Relaxed structures: Sc2Si2O7

In Sc2Si2O7, one Si atom in 6 was replaced by Ga or Sb. All runs used one cell of 33 atoms, in which the atoms and the lattice relaxed.

Ga substituting for Si in Sc2Si2O7 (C2/m), 1 in 6, spin-polarized, relaxed in PBE (Quantum ESPRESSO):
33
Lattice="-5.4078 0 -4.6552 -4.3124 4.3555 4.75 4.3124 4.3555 -4.75" pbc="T T T"
Ga 0.161 4.355 -7.618
O -1.612 4.355 -7.01
Si -3.176 4.355 -6.555
O 0.638 4.355 -5.829
O -3.453 2.995 -5.702
O -3.453 5.716 -5.702
Sc -2.192 1.68 -4.724
Sc -2.192 7.031 -4.724
O -4.05 1.563 -3.793
O -4.05 7.148 -3.793
O -0.87 2.997 -3.693
O -0.87 5.714 -3.693
O 1.538 4.355 -3.389
O -5.055 4.355 -3.32
Si -1.162 4.355 -2.79
O -2.711 4.355 -2.327
Si -4.269 4.355 -1.866
O -0.35 4.355 -1.356
O -6.89 4.355 -1.252
O -1.317 1.355 -0.968
O -1.317 7.356 -0.968
O -4.526 3.007 -0.939
O -4.526 5.704 -0.939
Sc -0.008 2.736 -0.002
Sc -0.008 5.975 -0.002
Sc -3.261 1.682 0.074
Sc -3.261 7.029 0.074
O -1.96 3.003 1.025
O -1.96 5.708 1.025
O -6.24 4.355 1.462
Si -2.238 4.355 1.934
O -3.825 4.355 2.331
Si -5.357 4.355 2.873
